Relaxed structures: Ti5Nb3CN7

In Ti5Nb3CN7, one Ti atom in 10 (site 3 of 4) was replaced by Zr, W or Bi. All runs used one cell of 32 atoms, in which the atoms and the lattice relaxed.

Ti5Nb3CN7 (Cm), relaxed in r2SCAN+SOC:
{"group": "Cm", "cell": {"a": 6.081, "b": 8.648, "c": 6.116, "beta": 90.03}, "sites": [["C", "2a", 0.2451, 0.5, 0.2558], ["N", "2a", 0.2457, 0.5, 0.7449], ["N", "2a", 0.2526, 0, 0.7459], ["N", "2a", 0.2535, 0, 0.2556], ["N", "4b", 0.0006, 0.2493, 0.5104], ["N", "4b", 0.4996, 0.2449, 0.9891], ["Nb", "2a", 0.4951, 0.5, 0], ["Nb", "4b", 0.25, 0.2559, 0.2518], ["Ti", "2a", 0.003, 0.5, 0.5022], ["Ti", "2a", 0.0071, 0.5, 0.998], ["Ti", "2a", 0.4945, 0.5, 0.5025], ["Ti", "4b", 0.2516, 0.2536, 0.7464]]}

Zr substituting for Ti (site 3 of 4) in Ti5Nb3CN7 (Cm), 1 in 10, relaxed in r2SCAN:
32
Lattice="-6.1167 0 0.0001 3.0585 4.3428 -6.158 3.0585 -4.3428 -6.158" pbc="T T T"
Ti 3.091 0 -12.289
N 1.591 0 -10.807
N 4.541 0 -10.801
Zr 0.007 0 -9.257
Ti 3.091 0 -9.246
Nb -1.632 -2.15 -7.691
Nb 1.628 -2.24 -7.696
C -1.586 0 -7.686
N 1.57 0 -7.67
Nb -1.632 2.15 -7.691
Nb 1.628 2.24 -7.696
Ti -3.039 0 -6.156
N 0.002 -2.215 -6.139
Nb -0.062 0 -6.115
N 0.002 2.215 -6.139
N -3.068 -2.129 -6.032
N -3.068 2.129 -6.032
Ti -1.495 -2.11 -4.624
Ti 1.509 -2.122 -4.612
N -1.574 0 -4.569
N 1.544 0 -4.584
Ti -1.495 2.11 -4.624
Ti 1.509 2.122 -4.612
N 0.001 -2.162 -3.185
N 0.001 2.162 -3.185
N -3.059 -2.122 -3.104
Ti -3.033 0 -3.093
Ti -0.023 0 -3.087
N -3.059 2.122 -3.104
N -4.546 0 -1.59
C -1.566 0 -1.575
Nb -0.008 0 -0.046

Zr substituting for Ti (site 3 of 4) in Ti5Nb3CN7 (Cm), 1 in 10, relaxed in PBEsol:
32
Lattice="-6.0776 0 0.0002 3.039 4.3145 -6.1055 3.039 -4.3145 -6.1055" pbc="T T T"
Ti 3.066 0 -12.195
N 1.586 0 -10.716
N 4.506 0 -10.711
Zr 0.006 0 -9.179
Ti 3.061 0 -9.172
Nb 1.587 -2.21 -7.633
Nb -1.594 -2.14 -7.626
C -1.581 0 -7.613
N 1.569 0 -7.602
Nb -1.594 2.14 -7.626
Nb 1.587 2.21 -7.633
N 0.001 -2.198 -6.081
Ti -3.027 0 -6.089
Nb -0.041 0 -6.065
N 0.001 2.198 -6.081
N -3.047 -2.117 -6.001
N -3.047 2.117 -6.001
Ti -1.488 -2.112 -4.579
Ti 1.499 -2.126 -4.571
Ti -1.488 2.112 -4.579
Ti 1.499 2.126 -4.571
N -1.556 0 -4.538
N 1.537 0 -4.543
N -3.041 -2.104 -3.084
N 0.001 -2.148 -3.138
Ti -3.017 0 -3.07
Ti -0.018 0 -3.07
N -3.041 2.104 -3.084
N 0.001 2.148 -3.138
N -4.521 0 -1.575
C -1.548 0 -1.563
Nb -0.006 0 -0.032

Zr substituting for Ti (site 3 of 4) in Ti5Nb3CN7 (Cm), 1 in 10, relaxed in r2SCAN+SOC:
32
Lattice="-6.1172 0 -0.0002 3.0584 4.343 -6.1581 3.0584 -4.343 -6.1581" pbc="T T T"
Ti 3.091 0 -12.289
N 1.591 0 -10.807
N 4.54 0 -10.801
Zr 0.007 0 -9.258
Ti 3.09 0 -9.247
Nb -1.633 -2.15 -7.692
Nb 1.628 -2.24 -7.697
C -1.585 0 -7.685
N 1.57 0 -7.671
Nb -1.633 2.15 -7.692
Nb 1.628 2.24 -7.697
Ti -3.04 0 -6.157
N 0.002 -2.215 -6.14
Nb -0.063 0 -6.113
N 0.002 2.215 -6.14
N -3.068 -2.129 -6.033
N -3.068 2.129 -6.033
Ti -1.495 -2.112 -4.623
Ti 1.509 -2.122 -4.611
N -1.574 0 -4.569
N 1.544 0 -4.584
Ti -1.495 2.112 -4.623
Ti 1.509 2.122 -4.611
N 0 -2.162 -3.185
N 0 2.162 -3.185
N -3.06 -2.122 -3.104
Ti -3.032 0 -3.095
Ti -0.022 0 -3.087
N -3.06 2.122 -3.104
N -4.545 0 -1.59
C -1.566 0 -1.576
Nb -0.009 0 -0.046

W substituting for Ti (site 3 of 4) in Ti5Nb3CN7 (Cm), 1 in 10, relaxed in r2SCAN:
32
Lattice="-6.0908 0 -0.0091 3.0363 4.3299 -6.1198 3.0363 -4.3299 -6.1198" pbc="T T T"
Nb 6.033 0 -12.211
N 1.512 0 -10.675
N 4.431 0 -10.741
W -0.157 0 -9.237
Ti 3.056 0 -9.184
Nb -1.599 -2.116 -7.666
C -1.607 0 -7.653
N 1.498 0 -7.719
Nb -1.599 2.116 -7.666
Nb 1.597 -2.236 -7.643
Nb 1.597 2.236 -7.643
N 0 -2.206 -6.091
Ti -3 0 -6.069
Nb -0.043 0 -6.136
N 0 2.206 -6.091
N -3.047 -2.119 -6.017
N -3.047 2.119 -6.017
Ti 1.55 -2.247 -4.556
Ti -1.498 -2.102 -4.595
N -1.542 0 -4.56
N 1.536 0 -4.578
Ti -1.498 2.102 -4.595
Ti 1.55 2.247 -4.556
N 0.003 -2.164 -3.163
N 0.003 2.164 -3.163
N -3.029 -2.16 -3.089
Ti -3.022 0 -3.089
Ti -0.02 0 -3.095
N -3.029 2.16 -3.089
N -4.536 0 -1.553
C -1.542 0 -1.577
Ti -3.011 0 -0.032

W substituting for Ti (site 3 of 4) in Ti5Nb3CN7 (Cm), 1 in 10, relaxed in PBEsol:
32
Lattice="-6.0529 0 -0.0044 3.022 4.2999 -6.0737 3.022 -4.2999 -6.0737" pbc="T T T"
Nb 6.016 0 -12.122
N 1.522 0 -10.592
N 4.442 0 -10.645
W -0.119 0 -9.144
Ti 3.048 0 -9.12
N 1.51 0 -7.653
Nb 1.565 -2.199 -7.59
Nb -1.565 -2.118 -7.603
C -1.585 0 -7.593
Nb -1.565 2.118 -7.603
Nb 1.565 2.199 -7.59
Nb -0.028 0 -6.08
N 0 -2.19 -6.038
N -3.026 -2.108 -5.985
Ti -2.985 0 -6.03
N -3.026 2.108 -5.985
N 0 2.19 -6.038
Ti -1.491 -2.104 -4.553
Ti -1.491 2.104 -4.553
Ti 1.528 -2.199 -4.535
N -1.531 0 -4.527
N 1.53 0 -4.542
Ti 1.528 2.199 -4.535
N -3.014 -2.143 -3.073
N 0.004 -2.148 -3.122
Ti -3.007 0 -3.06
Ti -0.017 0 -3.064
N -3.014 2.143 -3.073
N 0.004 2.148 -3.122
C -1.531 0 -1.557
N -4.51 0 -1.54
Ti -2.994 0 -0.018

W substituting for Ti (site 3 of 4) in Ti5Nb3CN7 (Cm), 1 in 10, relaxed in r2SCAN+SOC:
32
Lattice="-6.0909 0 -0.0094 3.036 4.3301 -6.1202 3.036 -4.3301 -6.1202" pbc="T T T"
Nb 6.031 0 -12.213
N 1.511 0 -10.676
N 4.433 0 -10.74
W -0.155 0 -9.237
Ti 3.056 0 -9.184
Nb -1.599 -2.116 -7.668
C -1.607 0 -7.654
N 1.499 0 -7.719
Nb -1.599 2.116 -7.668
Nb 1.596 -2.236 -7.643
Nb 1.596 2.236 -7.643
N -0.002 -2.206 -6.091
Ti -3 0 -6.069
Nb -0.043 0 -6.135
N -0.002 2.206 -6.091
N -3.046 -2.119 -6.018
N -3.046 2.119 -6.018
Ti 1.549 -2.247 -4.558
Ti -1.497 -2.101 -4.594
N -1.542 0 -4.561
N 1.536 0 -4.578
Ti -1.497 2.101 -4.594
Ti 1.549 2.247 -4.558
N 0.003 -2.164 -3.163
N 0.003 2.164 -3.163
N -3.029 -2.16 -3.09
Ti -3.021 0 -3.091
Ti -0.02 0 -3.094
N -3.029 2.16 -3.09
N -4.535 0 -1.553
C -1.543 0 -1.578
Ti -3.012 0 -0.033

Bi substituting for Ti (site 3 of 4) in Ti5Nb3CN7 (Cm), 1 in 10, relaxed in r2SCAN:
32
Lattice="-6.1836 0 0.0052 3.097 4.3702 -6.2082 3.097 -4.3702 -6.2082" pbc="T T T"
N 1.691 0 -11.003
N 4.539 0 -10.948
Bi 0.04 0 -9.356
Ti 3.135 0 -9.316
Nb 1.669 -2.271 -7.726
Nb -1.679 -2.187 -7.724
C -1.615 0 -7.73
Nb -1.679 2.187 -7.724
Nb 1.669 2.271 -7.726
N 1.655 0 -7.636
N 0.016 -2.231 -6.197
N 0.016 2.231 -6.197
N -3.102 -2.147 -6.055
Ti -3.062 0 -6.15
Nb -0.091 0 -6.12
N -3.102 2.147 -6.055
Ti -1.472 -2.072 -4.69
Ti 1.517 -2.059 -4.662
Ti -1.472 2.072 -4.69
Ti 1.517 2.059 -4.662
N -1.616 0 -4.574
N 1.568 0 -4.611
N -0.003 -2.185 -3.204
N -0.003 2.185 -3.204
N -3.121 -2.057 -3.12
Ti -3.043 0 -3.072
Ti -0.037 0 -3.124
N -3.121 2.057 -3.12
N -4.585 0 -1.616
C -1.582 0 -1.593
Nb 0.009 0 -0.116
Ti -3.059 0 -0.02

Bi substituting for Ti (site 3 of 4) in Ti5Nb3CN7 (Cm), 1 in 10, relaxed in PBEsol:
32
Lattice="-6.1433 0 0.0033 3.075 4.3442 -6.1534 3.075 -4.3442 -6.1534" pbc="T T T"
N 1.678 0 -10.901
N 4.501 0 -10.86
Bi 0.022 0 -9.276
Ti 3.098 0 -9.238
Nb -1.647 -2.182 -7.655
Nb 1.634 -2.244 -7.66
C -1.614 0 -7.651
Nb -1.647 2.182 -7.655
Nb 1.634 2.244 -7.66
N 1.641 0 -7.57
N 0.011 -2.216 -6.142
Ti -3.05 0 -6.083
Nb -0.065 0 -6.07
N 0.011 2.216 -6.142
N -3.082 -2.137 -6.017
N -3.082 2.137 -6.017
Ti -1.47 -2.073 -4.644
Ti 1.497 -2.062 -4.624
N 1.561 0 -4.566
Ti -1.47 2.073 -4.644
Ti 1.497 2.062 -4.624
N -1.588 0 -4.545
N -0.003 -2.17 -3.16
N -0.003 2.17 -3.16
N -3.095 -2.047 -3.091
Ti -3.026 0 -3.06
Ti -0.025 0 -3.095
N -3.095 2.047 -3.091
N -4.56 0 -1.609
C -1.563 0 -1.585
Nb 0.008 0 -0.103
Ti -3.046 0 -0.043

Bi substituting for Ti (site 3 of 4) in Ti5Nb3CN7 (Cm), 1 in 10, relaxed in r2SCAN+SOC:
32
Lattice="-6.1836 0 0.0052 3.0971 4.37 -6.2096 3.0971 -4.37 -6.2096" pbc="T T T"
N 1.693 0 -11.008
N 4.538 0 -10.951
Bi 0.035 0 -9.356
Ti 3.132 0 -9.319
Nb 1.669 -2.27 -7.727
Nb -1.68 -2.188 -7.726
C -1.615 0 -7.733
Nb -1.68 2.188 -7.726
Nb 1.669 2.27 -7.727
N 1.658 0 -7.634
N 0.017 -2.231 -6.198
N 0.017 2.231 -6.198
N -3.101 -2.146 -6.056
Ti -3.059 0 -6.149
Nb -0.092 0 -6.12
N -3.101 2.146 -6.056
Ti -1.472 -2.074 -4.691
Ti 1.517 -2.058 -4.663
Ti -1.472 2.074 -4.691
Ti 1.517 2.058 -4.663
N -1.617 0 -4.574
N 1.568 0 -4.613
N -0.004 -2.185 -3.206
N -0.004 2.185 -3.206
N -3.122 -2.056 -3.121
Ti -3.043 0 -3.072
Ti -0.038 0 -3.127
N -3.122 2.056 -3.121
N -4.585 0 -1.617
C -1.581 0 -1.593
Nb 0.011 0 -0.115
Ti -3.058 0 -0.021
